Crystal record: TaWCrC (P3m1)

This crystal was modelled from TaVCrC (P-3m1; itself made from TiVAlC by substitution) by replacing V by W, then rearranging the W and Ta atoms into a pattern of space group P3m1.

How was it computed?
We optimised the atoms and lattice with plane-wave LDA in Quantum ESPRESSO, keeping the symmetry. For comparison we relaxed it with the machine-learned potential MACE-MPA-0.

Computing times, on virtual CPUs of a shared server
Method | k-points | One run
LDA (Quantum ESPRESSO) | 12×12×1 | 3.2 min on 8 CPUs
rSCAN (VASP) | 12×12×1 | not given
MACE-MPA-0 | n/a | under 1 s on 1 CPU
One run is the wall time to compute the 16-atom cell from scratch, at fixed geometry with those k-points, plus any analysis of its bands, orbitals and charges, which differs between methods.

The density of states is a broadened average over interpolated bands, and can be 20% or more from the value at the Fermi level itself. The properties listed below are for a state with no moment on Cr. The formation energy's elemental references include diamond-cubic C. The k-mesh alone can make changes of about 3% in the density of states, so its trend here is hardly resolved.

Where are the atoms?
The crystal is trigonal (P3m1). Its primitive cell in fractional coordinates:
a, b, c = 2.972, 2.972, 26.236 Å; α, β, γ = 90°, 90°, 120°
C 0 0 0.2488
C 0 0 0.751
C 0 0 0.9986
C 0 0 0.4988
W 0.3333 0.6667 0.4516
W 0.3333 0.6667 0.9521
W 0.6667 0.3333 0.2017
W 0.3333 0.6667 0.7977
Ta 0.6667 0.3333 0.0482
Ta 0.6667 0.3333 0.549
Ta 0.6667 0.3333 0.701
Ta 0.3333 0.6667 0.2985
Cr 0.6667 0.3333 0.3767
Cr 0.6667 0.3333 0.8747
Cr 0.3333 0.6667 0.1268
Cr 0.3333 0.6667 0.6248

What is known of its stability?
At 0 K, MACE-MPA-0 finds no imaginary vibration in a supercell of 64 atoms. In LDA it is unstable against its elements.

What does the calculation predict?
Property | Method and value
Formation energy (eV/atom) | LDA gives 0.055, MACE-MPA-0 gives 0.026
Volume per atom (Å³) | LDA gives 12.54, MACE-MPA-0 gives 13.28
Bulk modulus (GPa) | MACE-MPA-0 gives 207
Density of states within 0.4 eV of E_F (states/eV per atom) | LDA gives 0.80

It has no band gap in LDA.